Li6CdBr8 (Fm-3m)

Li6CdBr8 was built from Na6CdCl8 (Fm-3m) by replacing Cl by Br, then replacing Na by Li.

How was it computed?
We optimised the atoms and lattice with plane-wave PBEsol in our DFT code, keeping the symmetry. We then ran the hybrid HSE03 (VASP) and r2SCAN+D3(BJ) (our DFT code) on the result. For comparison we relaxed it with the machine-learned potential SevenNet-l3i5+D3(BJ).

The formation energy's elemental references include the Br2 molecule.

Where are the atoms?
Cubic, Fm-3m (No. 225), with a = 10.911 Å
Li 24d (0, 1/4, 1/4)
Br 24e (0, 0, 0.2514), 8c (1/4, 1/4, 1/4)
Cd 4a (0, 0, 0)

Li has 6 Br at 2.73 Å; Cd has 6 Br at 2.74 Å.

What is known of its stability?
At 0 K, PBEsol finds no imaginary vibration at the zone centre.

What does the calculation predict?
Band gap (eV): PBEsol gives 3.20, HSE03 gives 4.33, r2SCAN+D3(BJ) gives 3.94
Formation energy (eV/atom): PBEsol gives −1.534, SevenNet-l3i5+D3(BJ) gives −1.615
Volume per atom (Å³): PBEsol gives 21.65, SevenNet-l3i5+D3(BJ) gives 21.61
Mean static permittivity: PBEsol gives 12.5
Bulk modulus (GPa): PBEsol gives 25, SevenNet-l3i5+D3(BJ) gives 29
Harmonic-mean electron mass (m_e): PBEsol gives 0.348, r2SCAN+D3(BJ) gives 0.386
Mean electronic permittivity: PBEsol gives 3.73, r2SCAN+D3(BJ) gives 3.41
Shear modulus (GPa): PBEsol gives 16, SevenNet-l3i5+D3(BJ) gives 16

In PBEsol the gap is direct; the valence edge is mainly Br p; the conduction edge is mainly Cd s and Br p.

Computing times, on virtual CPUs of a shared Intel Xeon (Granite Rapids) server
Method | k-points | One run
PBEsol (our DFT code) | 4×4×4 | 29 s on 1 CPU
r2SCAN+D3(BJ) (our DFT code) | 4×4×4 | 28 s on 1 CPU
HSE03 (VASP) | 2×2×2 | not given
SevenNet-l3i5+D3(BJ) | n/a | 1.1 s on 1 CPU
One run is the wall time to compute the 15-atom cell from scratch, at fixed geometry with those k-points, plus any analysis of its bands, orbitals and charges, which differs between methods.